Relaxed structures: NiV2S4

In NiV2S4, one V atom in 10 was replaced by Ti or Cd. All runs used one cell of 35 atoms, in which the atoms and the lattice relaxed.

NiV2S4 (P-1), relaxed in r2SCAN:
{"group": "P-1", "cell": {"a": 3.231, "b": 5.839, "c": 6.283, "alpha": 115.02, "beta": 104.88, "gamma": 90.01}, "sites": [["Ni", "1a", 0, 0, 0], ["S", "2i", 0.109, 0.4482, 0.2175], ["S", "2i", 0.3625, 0.019, 0.7255], ["V", "2i", 0.2578, 0.3103, 0.5162]]}

NiV2S4 (P-1), relaxed in PBEsol:
{"group": "P-1", "cell": {"a": 3.173, "b": 5.757, "c": 6.176, "alpha": 65.18, "beta": 75.12, "gamma": 89.99}, "sites": [["Ni", "1a", 0, 0, 0], ["S", "2i", 0.1048, 0.4443, 0.7908], ["S", "2i", 0.3614, 0.0216, 0.277], ["V", "2i", 0.2589, 0.3101, 0.4822]]}

NiV2S4 (P-1), relaxed in HSE06:
{"group": "P-1", "cell": {"a": 3.177, "b": 5.865, "c": 6.222, "alpha": 66.65, "beta": 75.22, "gamma": 89.97}, "sites": [["Ni", "1a", 0, 0, 0], ["S", "2i", 0.1128, 0.4655, 0.7777], ["S", "2i", 0.3635, 0.0138, 0.2722], ["V", "2i", 0.2535, 0.3141, 0.4893]]}

NiV2S4 (P-1), relaxed in HISS:
{"group": "P-1", "cell": {"a": 3.199, "b": 5.951, "c": 6.236, "alpha": 68.45, "beta": 75.15, "gamma": 89.99}, "sites": [["Ni", "1a", 0, 0, 0], ["S", "2i", 0.1172, 0.4798, 0.7668], ["S", "2i", 0.3671, 0.009, 0.2658], ["V", "2i", 0.2539, 0.3153, 0.4914]]}

Ti substituting for V in NiV2S4 (P-1), 1 in 10, relaxed in r2SCAN:
35
Lattice="6.1054 4.8697 -0.0013 -3.5263 4.8682 -5.2547 -2.5777 6.4929 5.2584" pbc="T T T"
Ni 2.557 9.725 -5.247
Ti -1.105 4.879 -3.79
V -1.192 8.121 -3.609
S 2.738 6.476 -2.911
S -3.365 8.138 -2.915
S 2.815 9.738 -2.882
S -0.174 9.736 -2.353
S -0.196 6.51 -2.327
V -2.353 6.589 -1.596
V 3.753 8.02 -1.593
V -2.346 9.722 -1.614
S 1.688 1.67 -0.146
S 1.718 4.877 -0.084
S 1.721 8.105 -0.092
S -4.402 9.699 -0.136
S 1.738 11.367 -0.096
Ni -0.026 3.296 0.001
Ni -0.001 6.489 0.026
Ni 0.033 9.717 -0.006
Ni 0.014 12.975 -0.026
S -1.753 4.872 0.093
S 4.379 6.478 0.122
S -1.718 8.123 0.12
S -1.632 11.356 0.083
S -1.731 14.608 0.102
V 2.337 6.495 1.632
V 2.352 9.733 1.629
V -3.769 8.101 1.661
S 0.178 6.487 2.379
S 0.192 9.738 2.357
S -2.76 6.484 2.914
S 3.341 8.115 2.89
S -2.777 9.73 2.924
V 1.175 8.116 3.636
V 1.174 11.379 3.638

Ti substituting for V in NiV2S4 (P-1), 1 in 10, relaxed in PBEsol:
35
Lattice="5.9888 4.7812 0.0039 -3.4642 4.7805 -5.1973 -2.525 6.3761 5.1961" pbc="T T T"
Ni 2.505 9.554 -5.179
Ti -1.102 4.791 -3.696
V -1.16 7.977 -3.579
S 2.653 6.368 -2.895
S -3.339 7.98 -2.894
S 2.679 9.561 -2.866
S -0.146 6.401 -2.282
S -0.129 9.559 -2.313
V -2.324 6.423 -1.588
V 3.663 7.92 -1.583
V -2.311 9.55 -1.603
S 1.679 1.639 -0.15
S 1.703 4.788 -0.103
S 1.715 7.962 -0.099
S -4.295 9.526 -0.147
S 1.723 11.156 -0.107
Ni -0.029 3.214 0.004
Ni -0.005 6.386 0.022
Ni 0.032 9.538 -0.011
Ni 0.017 12.746 -0.026
S -1.734 4.784 0.112
S 4.274 6.365 0.132
S -1.709 7.976 0.123
S -1.625 11.152 0.09
S -1.721 14.344 0.111
V 2.309 6.37 1.619
V -3.678 7.956 1.627
V 2.317 9.563 1.622
S 0.134 6.371 2.329
S 0.145 9.562 2.312
S -2.661 6.369 2.898
S 3.324 7.967 2.878
S -2.676 9.549 2.907
V 1.147 7.967 3.595
V 1.144 11.173 3.594

Ti substituting for V in NiV2S4 (P-1), 1 in 10, relaxed in HISS:
35
Lattice="6.0475 4.788 0.1474 -3.6494 4.822 -5.6386 -2.4221 6.38 5.4303" pbc="T T T"
Ti -1.298 4.928 -3.957
V -1.342 8.068 -3.828
S -3.398 7.998 -3.005
S 2.651 6.324 -2.825
S 2.706 9.505 -2.779
S -0.235 6.475 -2.686
S -0.231 9.647 -2.706
V -2.303 9.597 -1.862
V -2.324 6.421 -1.83
V 3.69 7.896 -1.548
S -4.445 9.584 -0.236
S 1.588 1.631 -0.063
S -1.602 11.198 -0.065
Ni -0.002 12.777 -0.068
S -1.649 14.395 -0.061
Ni -0.027 3.23 -0.002
S -1.646 4.805 0.006
S 1.614 4.794 -0.006
Ni -0.025 6.393 -0.024
S -1.642 8.005 -0.042
S 1.604 7.98 -0.016
Ni -0.004 9.587 -0.043
S 1.632 11.188 -0.04
S 4.415 6.373 0.175
V -3.765 8.007 1.63
V 2.287 6.409 1.8
V 2.279 9.602 1.79
S 0.238 6.366 2.644
S 0.214 9.546 2.617
S -2.684 6.393 2.793
S -2.727 9.6 2.769
S 3.382 8.004 2.929
V 1.328 7.977 3.775
V 1.312 11.145 3.765
Ni 3.627 11.149 5.543

Cd substituting for V in NiV2S4 (P-1), 1 in 10, relaxed in r2SCAN:
35
Lattice="6.1108 4.9426 -0.033 -3.4886 4.9244 -5.2864 -2.5962 6.5759 5.3282" pbc="T T T"
Ni 2.583 9.835 -5.3
Cd -0.819 4.956 -3.756
V -1.174 8.301 -3.628
S 2.741 6.567 -2.965
S -3.345 8.213 -2.926
S 2.809 9.859 -2.87
S -0.163 9.903 -2.388
S -0.168 6.78 -2.199
V -2.343 6.661 -1.585
V 3.746 8.1 -1.625
V -2.334 9.8 -1.631
S 1.674 1.75 -0.167
S 1.688 4.966 -0.094
S 1.735 8.219 -0.086
S -4.412 9.76 -0.133
Ni 0.083 9.868 -0.054
S -1.53 11.523 -0.051
S 1.784 11.5 -0.102
Ni 0.118 13.089 -0.13
Ni -0.005 3.323 0.024
S -1.746 4.913 0.112
S 4.369 6.538 0.111
Ni -0.031 6.637 0.091
S -1.747 8.243 0.146
S -1.719 14.814 0.1
V 2.32 6.586 1.613
V 2.338 9.84 1.623
V -3.796 8.114 1.719
S 0.18 6.588 2.407
S 0.175 9.907 2.352
S 3.325 8.219 2.868
S -2.788 6.505 2.967
S -2.794 9.672 3.088
V 1.162 8.295 3.629
V 1.146 11.553 3.671

Cd substituting for V in NiV2S4 (P-1), 1 in 10, relaxed in PBEsol:
35
Lattice="5.98 4.8644 -0.0227 -3.4309 4.8569 -5.219 -2.5409 6.4828 5.2494" pbc="T T T"
Cd -0.827 4.878 -3.613
V -1.152 8.209 -3.599
S 2.648 6.469 -2.957
S -3.327 8.101 -2.898
S 2.672 9.715 -2.86
S -0.121 9.768 -2.341
S -0.118 6.725 -2.163
V -2.304 6.555 -1.584
V 3.658 7.986 -1.613
V -2.311 9.685 -1.61
S 1.673 1.703 -0.165
S 1.653 4.891 -0.118
S 1.718 8.092 -0.094
S -4.294 9.635 -0.144
S 1.749 11.331 -0.122
Ni 0.1 12.91 -0.124
Ni -0.023 3.247 0.039
Ni 5.933 4.844 -0.019
Ni 0.072 9.709 -0.049
S -1.537 11.356 -0.036
S -1.739 4.849 0.106
S 4.253 6.448 0.122
Ni -0.047 6.547 0.088
S -1.738 8.124 0.15
S -1.724 14.601 0.108
V 2.28 6.479 1.605
V 2.292 9.72 1.606
V -3.697 7.981 1.67
S 0.122 9.748 2.301
S 0.121 6.491 2.362
S 3.288 8.106 2.846
S -2.687 6.41 2.945
S -2.678 9.492 3.061
V 1.115 8.157 3.593
V 1.098 11.373 3.615

Cd substituting for V in NiV2S4 (P-1), 1 in 10, relaxed in HSE06:
35
Lattice="6.0947 4.8363 0.1161 -3.5779 4.7788 -5.5894 -2.4422 6.4145 5.5187" pbc="T T T"
Cd -0.945 4.797 -3.984
V -1.268 8.003 -3.708
S -3.362 8.009 -2.969
S 2.714 6.468 -2.88
S 2.789 9.635 -2.692
S -0.156 9.62 -2.606
S -0.169 6.572 -2.393
V -2.266 9.626 -1.807
V -2.286 6.487 -1.665
V 3.81 7.932 -1.565
S -4.446 9.541 -0.235
S 1.584 1.693 -0.123
S -1.46 11.205 -0.106
Ni 0.086 12.804 -0.114
Ni -0.007 3.257 0.005
S 1.653 4.842 0.023
S 1.692 8.01 0
Ni 0.093 9.622 -0.038
S 1.736 11.25 0.005
S -1.578 14.406 0.031
S -1.655 4.779 0.079
Ni -0.016 6.4 0.093
S -1.658 8.035 0.105
S 4.402 6.347 0.197
V 2.276 6.353 1.779
V -3.742 7.969 1.786
V 2.309 9.508 1.755
S 0.209 6.472 2.646
S 0.26 9.729 2.638
S -2.729 6.292 2.87
S 3.389 7.961 2.925
S -2.624 9.405 3.088
V 1.311 8.136 3.785
V 1.318 11.352 3.91
Ni -2.441 6.401 5.453
